Relaxed structures from a DFT study of Na on B's site in BN (F-43m)

They can include metastable forms and reference structures, such as a clean host or a free molecule. Learned potentials proposed many of the starting structures, and made any amorphous part.

A periodic cell (B63N64Na, charge -2), relaxed in r2SCAN:
128
Lattice="-7.2194 0 7.2194 0 7.2194 7.2194 -7.2194 7.2194 0" pbc="T T T"
Na -7.221 7.217 0.007
N -2.706 2.704 2.704
N -4.515 4.513 2.703
N -6.322 6.321 2.705
N -8.118 8.116 2.705
B -3.611 3.609 3.609
B -5.422 5.421 3.604
B -7.219 7.219 3.598
B -9.018 9.016 3.604
N -4.514 2.705 4.512
N -6.317 4.512 4.511
N -2.706 4.512 4.512
N -8.123 6.314 4.511
N -4.514 6.316 4.51
N -9.927 8.121 4.51
N -6.316 8.123 4.511
N -8.122 9.924 4.511
B -5.422 3.604 5.422
B -7.221 5.412 5.412
B -3.605 5.421 5.42
B -9.026 7.217 5.412
B -5.413 7.221 5.412
B -10.834 9.016 5.421
B -7.219 9.026 5.413
B -9.017 10.833 5.421
N -6.32 2.706 6.319
N -8.123 4.513 6.314
N -4.512 4.512 6.314
N -9.926 6.316 6.313
N -6.317 6.316 6.316
N -2.709 6.319 6.319
N -11.731 8.117 6.319
N -8.122 8.12 6.316
N -4.514 8.122 6.314
N -9.927 9.925 6.314
N -6.316 9.925 6.314
N -8.118 11.73 6.32
B -7.22 3.597 7.219
B -9.027 5.411 7.217
B -5.413 5.41 7.221
B -10.842 7.218 7.22
B -7.22 7.218 7.219
B -3.598 7.218 7.22
B -9.027 9.027 7.221
B -5.413 9.025 7.218
B -10.829 10.828 7.231
B -7.221 10.839 7.219
B -12.623 9.034 7.267
B -9.035 12.622 7.267
N -8.117 2.707 8.116
N -9.926 4.511 8.12
N -6.317 4.511 8.122
N -11.732 6.321 8.116
N -8.123 6.317 8.12
N -4.514 6.314 8.12
N -9.926 8.122 8.12
N -6.318 8.119 8.12
N -2.708 8.117 8.115
N -8.124 9.925 8.122
N -4.513 9.925 8.12
N -11.7 9.957 8.12
N -9.959 11.7 8.12
N -6.323 11.73 8.115
N -13.358 8.299 8.298
N -8.3 13.357 8.297
B -9.018 3.603 9.017
B -10.835 5.42 9.017
B -7.218 5.411 9.026
B -9.028 7.221 9.026
B -5.412 7.216 9.027
B -12.624 7.267 9.035
B -14.39 9.034 9.035
B -10.828 9.03 9.031
B -7.221 9.025 9.027
B -3.605 9.016 9.017
B -12.627 10.829 9.031
B -9.032 10.827 9.031
B -5.423 10.833 9.016
B -10.832 12.626 9.032
B -7.269 12.622 9.035
B -9.035 14.39 9.034
N -8.123 4.512 9.924
N -9.926 6.315 9.924
N -6.317 6.314 9.924
N -8.123 8.121 9.924
N -4.513 8.122 9.924
N -9.928 9.926 9.926
N -6.317 9.925 9.924
N -11.732 11.73 9.926
N -11.7 8.12 9.957
N -13.538 9.958 9.958
N -8.122 11.698 9.957
N -9.958 13.536 9.956
B -9.018 5.42 10.834
B -10.829 7.229 10.829
B -7.219 7.219 10.841
B -12.627 9.03 10.831
B -9.031 9.03 10.828
B -5.422 9.016 10.834
B -14.429 10.829 10.83
B -10.83 10.828 10.83
B -7.231 10.828 10.83
B -12.627 12.627 10.828
B -9.032 12.626 10.831
B -10.83 14.426 10.828
N -8.119 6.32 11.728
N -9.958 8.121 11.699
N -6.321 8.118 11.73
N -11.731 9.926 11.73
N -8.122 9.956 11.699
N -13.537 11.7 11.699
N -9.927 11.73 11.73
N -11.7 13.536 11.699
B -9.035 7.265 12.624
B -10.831 9.03 12.627
B -7.268 9.033 12.624
B -12.628 10.827 12.627
B -9.031 10.829 12.628
B -14.392 12.624 12.623
B -10.828 12.626 12.628
B -12.625 14.39 12.624
N -8.299 8.297 13.357
N -13.362 13.359 13.358
N -9.959 9.956 13.535
N -11.701 11.699 13.535
B -9.033 9.033 14.39
B -10.829 10.828 14.428
B -12.625 12.624 14.39

A periodic cell (B63N64Na, atomic moments summing to 1.6 μB), relaxed in r2SCAN:
128
Lattice="-7.2194 0 7.2194 0 7.2194 7.2194 -7.2194 7.2194 0" pbc="T T T"
Na -7.22 7.218 0.064
N -2.707 2.705 2.702
N -4.514 4.512 2.702
N -6.322 6.321 2.701
N -8.117 8.116 2.701
B -1.806 1.806 3.609
B -3.61 3.609 3.607
B -0.002 3.612 3.61
B -5.414 5.412 3.609
B -7.22 7.218 3.61
B -3.607 7.217 3.611
B -5.408 9.03 3.623
N -4.513 2.705 4.509
N -6.317 4.511 4.509
N -2.707 4.512 4.509
N -8.124 6.316 4.509
N -4.513 6.315 4.508
N -9.927 8.122 4.508
N -6.316 8.121 4.509
N -8.123 9.925 4.509
B -3.612 1.802 5.413
B -5.416 3.607 5.413
B -1.804 3.61 5.412
B -7.22 5.413 5.414
B -3.609 5.415 5.413
B -9.026 7.219 5.415
B -5.414 7.218 5.415
B -7.22 9.024 5.414
N -6.321 2.706 6.318
N -8.122 4.511 6.313
N -4.512 4.511 6.312
N -9.927 6.316 6.314
N -6.317 6.316 6.314
N -2.706 6.319 6.317
N -11.734 8.118 6.318
N -8.123 8.121 6.314
N -4.512 8.121 6.314
N -9.928 9.926 6.312
N -6.318 9.926 6.313
N -8.119 11.731 6.317
B -7.219 3.609 7.219
B -3.61 3.609 7.212
B -9.025 5.413 7.219
B -5.414 5.414 7.218
B -10.831 7.219 7.218
B -7.22 7.218 7.219
B -3.609 7.217 7.218
B -9.026 9.023 7.218
B -5.415 9.024 7.219
B -12.608 9.051 7.225
B -7.221 10.829 7.219
B -9.051 12.606 7.224
N -8.118 2.705 8.114
N -9.927 4.51 8.118
N -6.315 4.513 8.121
N -11.733 6.32 8.115
N -8.122 6.316 8.118
N -4.513 6.315 8.121
N -9.926 8.122 8.121
N -6.318 8.121 8.118
N -2.707 8.116 8.115
N -8.124 9.924 8.12
N -4.512 9.926 8.118
N -11.705 9.954 8.128
N -9.954 11.703 8.128
N -6.321 11.732 8.115
N -13.334 8.324 8.319
N -8.324 13.332 8.319
B -9.024 3.61 9.021
B -5.41 3.622 9.03
B -10.828 5.413 9.021
B -7.221 5.415 9.025
B -3.623 5.408 9.03
B -12.602 7.232 9.048
B -9.024 7.217 9.025
B -5.416 7.22 9.024
B -10.817 9.028 9.03
B -7.219 9.023 9.025
B -3.611 9.023 9.021
B -14.425 9.057 9.05
B -9.03 10.814 9.03
B -5.415 10.827 9.021
B -7.234 12.6 9.05
B -9.056 14.425 9.048
N -8.124 4.511 9.924
N -9.929 6.315 9.924
N -6.316 6.315 9.923
N -8.123 8.122 9.924
N -4.511 8.122 9.923
N -9.927 9.925 9.926
N -6.316 9.926 9.924
N -11.733 11.731 9.927
N -11.706 8.128 9.951
N -13.53 9.952 9.952
N -8.129 11.704 9.951
N -9.953 13.529 9.951
B -9.021 5.417 10.829
B -5.413 5.41 10.824
B -7.22 7.218 10.831
B -3.613 7.22 10.83
B -9.027 9.027 10.824
B -5.418 9.02 10.83
B -10.829 10.828 10.83
B -7.219 10.825 10.829
B -9.032 12.626 10.842
N -8.119 6.319 11.729
N -9.955 8.124 11.702
N -6.321 8.117 11.729
N -11.731 9.927 11.73
N -8.124 9.954 11.702
N -13.535 11.702 11.702
N -9.928 11.73 11.73
N -11.704 13.532 11.701
B -9.037 7.247 12.615
B -10.835 9.028 12.63
B -7.249 9.036 12.614
B -12.629 10.822 12.63
B -9.03 10.833 12.629
B -14.41 12.619 12.613
B -10.824 12.628 12.63
B -12.622 14.41 12.614
N -8.289 8.288 13.364
N -13.37 13.368 13.364
N -9.954 9.952 13.533
N -11.705 11.704 13.532
B -9.043 9.041 14.402
B -10.83 10.828 14.433
B -12.616 12.614 14.402

A periodic cell (B63N64Na, charge +2, atomic moments summing to 1.5 μB), relaxed in r2SCAN:
128
Lattice="-7.2194 0 7.2194 0 7.2194 7.2194 -7.2194 7.2194 0" pbc="T T T"
B -1.842 1.84 0.002
B -3.61 3.609 0.011
B -5.378 5.377 0.002
B -3.613 1.807 1.809
B -5.413 3.606 1.809
B -1.808 3.611 1.809
B -3.607 5.411 1.809
N -2.707 2.705 2.706
N -4.514 4.512 2.705
N -6.322 6.321 2.704
N -8.118 8.116 2.704
B -3.609 0.012 3.612
B -5.411 1.808 3.607
B -1.808 1.807 3.611
B -7.208 3.61 3.612
B -3.611 3.609 3.608
B -0.013 3.608 3.612
B -9.029 5.41 3.622
B -5.412 5.41 3.611
B -1.81 5.41 3.607
B -7.22 7.218 3.612
B -3.611 7.205 3.612
B -5.411 9.027 3.622
N -4.512 2.706 4.511
N -6.316 4.51 4.512
N -2.708 4.511 4.511
N -8.124 6.315 4.511
N -4.513 6.314 4.511
N -9.928 8.123 4.511
N -6.316 8.121 4.511
N -8.124 9.926 4.512
B -5.378 0.002 5.378
B -7.218 1.841 5.378
B -3.607 1.808 5.409
B -9.03 3.624 5.412
B -5.411 3.612 5.409
B -1.809 3.606 5.409
B -10.813 5.409 5.412
B -7.218 5.415 5.416
B -3.613 5.41 5.409
B -0.003 5.376 5.378
B -9.023 7.22 5.416
B -5.416 7.217 5.416
B -1.843 7.215 5.379
B -7.222 9.021 5.416
B -3.626 9.028 5.412
B -5.41 10.812 5.412
N -6.32 2.705 6.32
N -8.122 4.511 6.316
N -4.511 4.51 6.314
N -9.927 6.316 6.317
N -6.317 6.315 6.316
N -2.707 6.318 6.321
N -11.733 8.119 6.32
N -8.123 8.121 6.317
N -4.513 8.121 6.317
N -9.928 9.927 6.314
N -6.318 9.925 6.316
N -8.12 11.731 6.321
B -5.395 1.824 7.214
B -7.22 3.616 7.221
B -3.61 3.608 7.194
B -9.023 5.415 7.222
B -5.416 5.415 7.218
B -1.825 5.393 7.214
B -10.822 7.219 7.221
B -7.22 7.218 7.219
B -3.617 7.218 7.221
B -9.024 9.021 7.218
B -5.417 9.022 7.223
B -7.22 10.821 7.221
N -8.116 2.704 8.118
N -9.927 4.51 8.124
N -6.316 4.512 8.123
N -11.735 6.322 8.118
N -8.122 6.316 8.122
N -4.513 6.314 8.123
N -9.927 8.122 8.123
N -6.318 8.121 8.122
N -2.705 8.114 8.118
N -8.124 9.925 8.122
N -4.512 9.926 8.124
N -11.705 9.953 8.142
N -9.954 11.703 8.141
N -6.324 11.734 8.118
N -13.346 8.312 8.305
N -8.312 13.345 8.304
B -5.415 3.623 9.028
B -7.223 5.415 9.023
B -3.624 5.413 9.028
B -12.609 7.23 9.045
B -9.024 7.215 9.024
B -5.416 7.221 9.023
B -14.427 9.049 9.046
B -10.816 9.023 9.028
B -7.217 9.022 9.023
B -9.025 10.814 9.028
B -7.232 12.607 9.046
B -9.05 14.426 9.045
N -8.123 4.511 9.928
N -9.928 6.315 9.929
N -6.316 6.315 9.926
N -8.124 8.122 9.926
N -4.512 8.121 9.928
N -9.927 9.925 9.929
N -6.317 9.926 9.929
N -11.732 11.731 9.929
N -11.702 8.132 9.958
N -13.526 9.956 9.958
N -8.133 11.7 9.958
N -9.957 13.524 9.957
B -5.412 5.41 10.814
B -7.22 7.218 10.819
B -9.028 9.027 10.814
B -10.829 10.828 10.826
N -8.117 6.322 11.734
N -9.95 8.134 11.71
N -6.323 8.115 11.735
N -11.73 9.928 11.732
N -8.134 9.949 11.71
N -13.525 11.707 11.71
N -9.929 11.729 11.733
N -11.709 13.523 11.71
N -8.331 8.329 13.328
N -13.329 13.327 13.328
N -9.952 9.95 13.53
N -11.707 11.706 13.529
Na -7.219 7.219 14.4

A periodic cell (B63N64Na, charge -1, atomic moments summing to 0.8 μB), relaxed in r2SCAN:
128
Lattice="-7.2194 0 7.2194 0 7.2194 7.2194 -7.2194 7.2194 0" pbc="T T T"
Na -7.217 7.219 0.045
N -2.706 2.706 2.704
N -4.513 4.512 2.704
N -6.322 6.322 2.704
N -8.117 8.115 2.704
B -3.609 3.61 3.61
B -5.417 5.416 3.606
B -7.22 7.219 3.607
B -9.021 9.022 3.607
N -4.512 2.706 4.511
N -6.316 4.512 4.51
N -2.706 4.513 4.511
N -8.124 6.314 4.512
N -4.513 6.315 4.51
N -9.926 8.122 4.509
N -6.315 8.123 4.511
N -8.122 9.926 4.51
B -5.418 3.606 5.417
B -7.219 5.412 5.414
B -3.606 5.418 5.417
B -9.026 7.219 5.414
B -5.412 7.22 5.414
B -10.832 9.019 5.418
B -7.219 9.025 5.414
B -9.02 10.831 5.417
N -6.322 2.707 6.318
N -8.123 4.512 6.313
N -4.512 4.512 6.314
N -9.925 6.315 6.314
N -6.316 6.317 6.315
N -2.707 6.319 6.321
N -11.732 8.117 6.319
N -8.121 8.121 6.315
N -4.513 8.123 6.314
N -9.927 9.926 6.314
N -6.315 9.925 6.313
N -8.118 11.731 6.319
B -7.218 3.605 7.219
B -9.025 5.412 7.219
B -5.413 5.414 7.22
B -10.833 7.22 7.219
B -7.219 7.219 7.22
B -3.604 7.219 7.219
B -12.613 9.045 7.243
B -9.025 9.025 7.22
B -5.413 9.026 7.219
B -10.828 10.829 7.222
B -7.22 10.834 7.218
B -9.041 12.615 7.245
N -8.116 2.707 8.114
N -9.925 4.511 8.121
N -6.315 4.514 8.121
N -11.731 6.322 8.116
N -8.121 6.317 8.119
N -4.513 6.316 8.121
N -9.925 8.123 8.122
N -6.317 8.121 8.119
N -2.707 8.115 8.116
N -8.123 9.925 8.12
N -4.512 9.926 8.12
N -11.702 9.957 8.126
N -9.955 11.702 8.126
N -6.322 11.731 8.114
N -13.343 8.315 8.31
N -8.311 13.345 8.309
B -9.019 3.606 9.02
B -10.831 5.418 9.02
B -7.219 5.414 9.026
B -12.61 7.249 9.044
B -9.024 7.219 9.027
B -5.413 7.22 9.026
B -14.408 9.048 9.044
B -10.819 9.03 9.031
B -7.219 9.025 9.026
B -3.607 9.02 9.019
B -12.627 10.839 9.032
B -9.029 10.82 9.031
B -5.418 10.831 9.019
B -10.837 12.629 9.031
B -7.249 12.61 9.043
B -9.046 14.408 9.042
N -8.122 4.512 9.924
N -9.926 6.316 9.925
N -6.315 6.316 9.923
N -8.122 8.123 9.923
N -4.511 8.123 9.925
N -9.925 9.926 9.928
N -6.315 9.926 9.925
N -11.73 11.733 9.929
N -11.702 8.126 9.955
N -13.531 9.956 9.954
N -8.125 11.703 9.954
N -9.955 13.532 9.954
B -9.018 5.42 10.833
B -10.827 7.224 10.83
B -7.219 7.219 10.835
B -12.625 9.032 10.839
B -9.027 9.028 10.828
B -5.419 9.019 10.833
B -14.433 10.83 10.829
B -10.829 10.829 10.831
B -7.225 10.828 10.829
B -12.63 12.63 10.828
B -9.031 12.626 10.838
B -10.83 14.433 10.83
N -8.117 6.321 11.729
N -9.954 8.122 11.701
N -6.319 8.117 11.728
N -11.729 9.928 11.733
N -8.121 9.956 11.701
N -13.537 11.702 11.701
N -9.928 11.73 11.731
N -11.701 13.535 11.701
B -9.034 7.256 12.621
B -10.83 9.028 12.63
B -7.258 9.033 12.619
B -12.629 10.827 12.629
B -9.03 10.83 12.629
B -14.4 12.623 12.62
B -10.827 12.628 12.63
B -12.624 14.399 12.62
N -8.29 8.289 13.365
N -13.37 13.368 13.366
N -9.955 9.954 13.536
N -11.702 11.702 13.536
B -9.037 9.035 14.395
B -10.828 10.828 14.431
B -12.621 12.621 14.396

A periodic cell (B63N64Na, charge +1, atomic moments summing to 0.8 μB), relaxed in r2SCAN:
128
Lattice="-7.2194 0 7.2194 0 7.2194 7.2194 -7.2194 7.2194 0" pbc="T T T"
B -3.606 3.604 0.014
B -5.372 5.371 0.006
B -3.611 1.806 1.809
B -5.413 3.607 1.811
B -1.808 3.609 1.809
B -3.609 5.412 1.811
N -2.709 2.707 2.707
N -4.514 4.512 2.707
N -6.32 6.319 2.705
N -8.119 8.117 2.706
B -3.604 0.012 3.605
B -5.413 1.81 3.608
B -1.807 1.806 3.611
B -7.215 3.613 3.611
B -3.611 3.609 3.611
B -0.013 3.602 3.605
B -9.028 5.412 3.622
B -5.415 5.413 3.613
B -1.812 5.411 3.608
B -7.22 7.218 3.613
B -3.614 7.213 3.611
B -5.413 9.027 3.622
N -4.514 2.707 4.512
N -6.316 4.512 4.511
N -2.708 4.512 4.512
N -8.123 6.316 4.513
N -4.513 6.314 4.511
N -9.928 8.124 4.513
N -6.318 8.122 4.513
N -8.126 9.926 4.513
B -5.372 0.003 5.375
B -3.608 1.81 5.413
B -9.029 3.623 5.413
B -5.414 3.612 5.414
B -1.811 3.606 5.413
B -10.814 5.408 5.411
B -7.219 5.415 5.417
B -3.614 5.412 5.414
B -0.003 5.37 5.374
B -9.023 7.221 5.417
B -5.417 7.217 5.416
B -7.222 9.022 5.417
B -3.624 9.028 5.412
B -5.41 10.812 5.41
N -6.321 2.705 6.318
N -8.123 4.513 6.316
N -4.513 4.512 6.314
N -9.928 6.315 6.315
N -6.318 6.317 6.316
N -2.706 6.32 6.318
N -11.735 8.117 6.319
N -8.123 8.121 6.317
N -4.514 8.122 6.316
N -9.928 9.927 6.317
N -6.316 9.926 6.315
N -8.118 11.733 6.319
B -7.22 3.612 7.22
B -3.612 3.611 7.214
B -9.024 5.415 7.223
B -5.417 5.415 7.219
B -10.826 7.218 7.221
B -7.22 7.219 7.221
B -3.614 7.219 7.22
B -12.612 9.049 7.233
B -9.025 9.023 7.22
B -5.417 9.022 7.223
B -7.22 10.824 7.221
B -9.05 12.611 7.232
N -8.119 2.707 8.117
N -9.928 4.513 8.125
N -6.318 4.513 8.121
N -11.735 6.319 8.118
N -8.123 6.317 8.122
N -4.514 6.317 8.122
N -9.928 8.12 8.12
N -6.318 8.122 8.122
N -2.708 8.117 8.117
N -8.122 9.926 8.12
N -4.515 9.926 8.125
N -11.708 9.951 8.129
N -9.952 11.707 8.13
N -6.32 11.733 8.117
N -13.357 8.299 8.302
N -8.301 13.356 8.301
B -5.413 3.62 9.029
B -7.222 5.415 9.024
B -3.622 5.412 9.029
B -9.025 7.218 9.025
B -5.416 7.221 9.024
B -10.819 9.027 9.029
B -7.22 9.023 9.025
B -9.028 10.817 9.029
B -9.048 14.427 9.05
B -12.612 7.231 9.052
B -14.427 9.047 9.051
B -7.233 12.611 9.052
N -8.125 4.514 9.927
N -9.929 6.317 9.927
N -6.317 6.315 9.927
N -8.122 8.12 9.927
N -4.515 8.124 9.927
N -9.928 9.927 9.926
N -6.318 9.927 9.927
N -11.733 11.731 9.926
N -11.708 8.128 9.951
N -13.532 9.951 9.951
N -8.129 11.706 9.951
N -9.952 13.53 9.951
B -5.41 5.408 10.815
B -7.22 7.219 10.826
B -9.03 9.028 10.817
B -10.83 10.828 10.829
N -8.119 6.32 11.735
N -9.954 8.13 11.705
N -6.321 8.118 11.735
N -11.733 9.926 11.731
N -8.131 9.952 11.705
N -13.529 11.701 11.702
N -9.928 11.731 11.731
N -11.704 13.527 11.703
B -9.059 7.228 12.605
B -7.23 9.058 12.605
N -8.32 8.318 13.34
N -13.311 13.309 13.313
N -9.954 9.952 13.531
N -11.703 11.701 13.529
Na -7.193 7.194 14.375
B -9.057 9.056 14.434

A periodic cell (B63N64Na, charge +1, atomic moments summing to 0.8 μB), relaxed in r2SCAN:
128
Lattice="-7.2194 0 7.2194 0 7.2194 7.2194 -7.2194 7.2194 0" pbc="T T T"
B -1.846 1.843 0.002
B -3.611 3.61 0.008
B -3.612 1.806 1.809
B -5.413 3.606 1.807
B -1.808 3.61 1.809
B -3.608 5.411 1.808
N -2.707 2.705 2.707
N -4.513 4.512 2.705
N -6.319 6.318 2.703
N -8.118 8.117 2.704
B -3.609 0.004 3.612
B -5.411 1.806 3.608
B -7.212 3.608 3.61
B -3.611 3.609 3.61
B -0.006 3.608 3.613
B -9.027 5.409 3.619
B -5.413 5.411 3.612
B -1.807 5.409 3.609
B -7.218 7.217 3.612
B -3.61 7.209 3.611
B -9.025 9.024 3.613
B -5.41 9.026 3.62
N -4.512 2.705 4.512
N -6.316 4.509 4.511
N -2.707 4.51 4.512
N -8.123 6.314 4.51
N -4.511 6.315 4.511
N -9.926 8.121 4.51
N -6.316 8.121 4.51
N -8.123 9.925 4.51
B -7.217 1.842 5.376
B -9.031 3.628 5.41
B -5.411 3.611 5.412
B -10.818 5.408 5.412
B -7.218 5.416 5.415
B -3.612 5.409 5.412
B -9.023 7.219 5.416
B -5.417 7.217 5.415
B -1.843 7.213 5.378
B -10.825 9.024 5.413
B -7.22 9.021 5.416
B -3.629 9.03 5.41
B -9.025 10.824 5.413
B -5.41 10.816 5.412
N -6.321 2.703 6.321
N -8.122 4.511 6.315
N -4.511 4.509 6.315
N -9.927 6.315 6.315
N -6.316 6.315 6.316
N -2.705 6.319 6.32
N -11.732 8.117 6.319
N -8.122 8.12 6.316
N -4.513 8.121 6.315
N -9.927 9.925 6.314
N -6.316 9.925 6.315
N -8.119 11.73 6.319
B -7.218 3.614 7.221
B -3.608 3.607 7.213
B -9.024 5.415 7.222
B -5.415 5.413 7.219
B -10.826 7.217 7.221
B -7.22 7.218 7.22
B -3.616 7.217 7.221
B -12.606 9.045 7.23
B -9.024 9.022 7.22
B -5.417 9.023 7.222
B -7.219 10.824 7.221
B -9.046 12.605 7.231
N -8.116 2.704 8.116
N -9.926 4.509 8.122
N -6.315 4.51 8.122
N -11.733 6.318 8.119
N -8.122 6.315 8.122
N -4.511 6.313 8.122
N -9.928 8.121 8.122
N -6.317 8.12 8.121
N -2.705 8.115 8.116
N -11.707 9.95 8.128
N -8.123 9.926 8.122
N -4.511 9.925 8.122
N -9.951 11.705 8.127
N -6.32 11.731 8.119
N -13.354 8.301 8.304
N -8.3 13.354 8.3
B -7.22 5.413 9.024
B -12.609 7.228 9.05
B -9.024 7.217 9.023
B -5.415 7.219 9.024
B -10.819 9.026 9.03
B -7.219 9.023 9.023
B -12.63 10.837 9.03
B -9.028 10.818 9.03
B -10.838 12.628 9.03
B -7.231 12.607 9.05
B -14.427 9.046 9.053
B -9.047 14.425 9.051
N -8.122 4.51 9.927
N -9.926 6.314 9.928
N -6.315 6.314 9.926
N -8.123 8.121 9.926
N -4.511 8.12 9.926
N -9.928 9.927 9.924
N -6.316 9.924 9.927
N -11.732 11.731 9.924
N -11.704 8.125 9.953
N -13.531 9.951 9.951
N -8.125 11.703 9.953
N -9.952 13.529 9.951
B -7.218 7.217 10.823
B -9.031 9.03 10.811
B -10.831 10.83 10.828
B -12.629 12.627 10.819
N -8.117 6.32 11.733
N -9.95 8.134 11.707
N -6.322 8.116 11.733
N -11.732 9.927 11.728
N -8.135 9.949 11.707
N -13.529 11.706 11.707
N -9.928 11.731 11.729
N -11.707 13.527 11.707
B -14.427 12.603 12.61
B -12.605 14.426 12.611
N -8.344 8.342 13.313
N -13.35 13.348 13.351
N -9.952 9.951 13.525
N -11.706 11.704 13.531
Na -7.25 7.256 14.402
B -12.607 12.605 14.429

A periodic cell (B63N64Na, charge +1, atomic moments summing to 2.3 μB), relaxed in r2SCAN:
128
Lattice="-7.2194 0 7.2194 0 7.2194 7.2194 -7.2194 7.2194 0" pbc="T T T"
B -3.61 3.609 0.008
B -3.611 1.806 1.808
B -5.414 3.608 1.808
B -1.807 3.609 1.808
B -3.609 5.412 1.808
N -2.708 2.706 2.707
N -4.513 4.512 2.706
N -6.32 6.32 2.703
N -8.119 8.117 2.703
B -3.609 0.007 3.611
B -5.412 1.807 3.608
B -1.806 1.805 3.611
B -7.214 3.611 3.611
B -3.611 3.609 3.611
B -0.008 3.607 3.61
B -9.027 5.411 3.621
B -5.415 5.413 3.611
B -1.809 5.411 3.608
B -7.22 7.218 3.613
B -3.612 7.212 3.611
B -5.412 9.026 3.621
N -4.513 2.706 4.512
N -6.316 4.51 4.511
N -2.708 4.512 4.512
N -8.123 6.316 4.512
N -4.512 6.314 4.51
N -9.928 8.123 4.51
N -6.317 8.121 4.511
N -8.124 9.926 4.511
B -3.607 1.806 5.414
B -9.03 3.624 5.411
B -5.413 3.612 5.414
B -1.808 3.606 5.413
B -10.814 5.408 5.412
B -7.218 5.415 5.415
B -3.613 5.412 5.413
B -12.598 7.215 5.382
B -9.024 7.22 5.416
B -5.416 7.217 5.415
B -1.841 7.222 5.382
B -7.221 9.021 5.416
B -3.626 9.029 5.411
B -5.409 10.813 5.411
B -7.216 12.596 5.382
N -6.321 2.703 6.32
N -8.123 4.512 6.316
N -4.512 4.511 6.314
N -9.926 6.315 6.316
N -6.316 6.316 6.315
N -2.704 6.319 6.32
N -11.735 8.117 6.32
N -8.122 8.121 6.317
N -4.513 8.122 6.316
N -9.928 9.927 6.315
N -6.317 9.925 6.315
N -8.118 11.732 6.32
B -7.22 3.613 7.221
B -3.61 3.609 7.214
B -9.024 5.414 7.222
B -5.415 5.414 7.219
B -10.825 7.218 7.221
B -7.219 7.218 7.22
B -3.615 7.218 7.22
B -12.609 9.049 7.232
B -9.025 9.022 7.219
B -5.416 9.023 7.222
B -1.842 9.059 7.217
B -7.22 10.823 7.221
B -9.049 12.607 7.232
B -5.379 12.597 7.217
N -8.118 2.703 8.116
N -9.928 4.51 8.123
N -6.317 4.512 8.121
N -11.734 6.32 8.117
N -8.123 6.316 8.121
N -4.512 6.316 8.122
N -9.927 8.121 8.122
N -6.317 8.121 8.121
N -2.705 8.116 8.117
N -8.123 9.925 8.121
N -4.512 9.927 8.123
N -11.708 9.95 8.129
N -9.951 11.706 8.129
N -6.321 11.733 8.117
N -13.358 8.3 8.3
N -8.301 13.356 8.3
B -5.412 3.619 9.029
B -7.222 5.414 9.024
B -3.621 5.41 9.029
B -9.025 7.217 9.024
B -5.415 7.22 9.024
B -10.819 9.026 9.029
B -7.218 9.023 9.024
B -9.028 10.817 9.029
B -12.61 7.231 9.052
B -14.427 9.049 9.053
B -7.232 12.608 9.053
B -9.049 14.425 9.053
N -8.124 4.511 9.927
N -9.928 6.315 9.928
N -6.316 6.315 9.925
N -8.123 8.122 9.926
N -4.512 8.123 9.927
N -9.928 9.926 9.925
N -6.316 9.926 9.928
N -11.732 11.73 9.925
N -11.706 8.126 9.951
N -13.531 9.952 9.952
N -8.128 11.704 9.951
N -9.953 13.53 9.952
B -5.41 5.408 10.815
B -7.22 7.218 10.823
B -9.03 9.029 10.814
B -10.83 10.829 10.829
N -8.117 6.321 11.734
N -9.951 8.132 11.706
N -6.322 8.116 11.734
N -11.732 9.926 11.729
N -8.132 9.95 11.706
N -13.527 11.705 11.706
N -9.927 11.731 11.729
N -11.707 13.525 11.706
B -7.224 9.059 12.601
N -8.326 8.325 13.333
N -13.331 13.33 13.332
N -9.954 9.952 13.528
N -11.706 11.704 13.528
Na -7.221 7.221 14.394
